Relaxed structures: GaP

Hydrostatic pressure was applied to GaP. The atoms and the lattice relaxed at each pressure.

GaP (F-43m), at 0.5 GPa, relaxed in revPBE (SIESTA):
{"group": "F-43m", "cell": {"a": 5.562}, "sites": [["Ga", "4a", 0, 0, 0], ["P", "4c", 0.25, 0.25, 0.25]]}

GaP (F-43m), at 1 GPa, relaxed in revPBE (SIESTA):
{"group": "F-43m", "cell": {"a": 5.55}, "sites": [["Ga", "4a", 0, 0, 0], ["P", "4c", 0.25, 0.25, 0.25]]}

GaP (F-43m), at 2 GPa, relaxed in PBEsol (VASP):
{"group": "F-43m", "cell": {"a": 5.395}, "sites": [["Ga", "4a", 0, 0, 0], ["P", "4c", 0.25, 0.25, 0.25]]}

GaP (F-43m), at 2 GPa, relaxed in r2SCAN (GPAW):
{"group": "F-43m", "cell": {"a": 5.441}, "sites": [["Ga", "4a", 0, 0, 0], ["P", "4c", 0.25, 0.25, 0.25]]}

GaP (F-43m), at 2 GPa, relaxed in revPBE (SIESTA):
{"group": "F-43m", "cell": {"a": 5.526}, "sites": [["Ga", "4a", 0, 0, 0], ["P", "4c", 0.25, 0.25, 0.25]]}
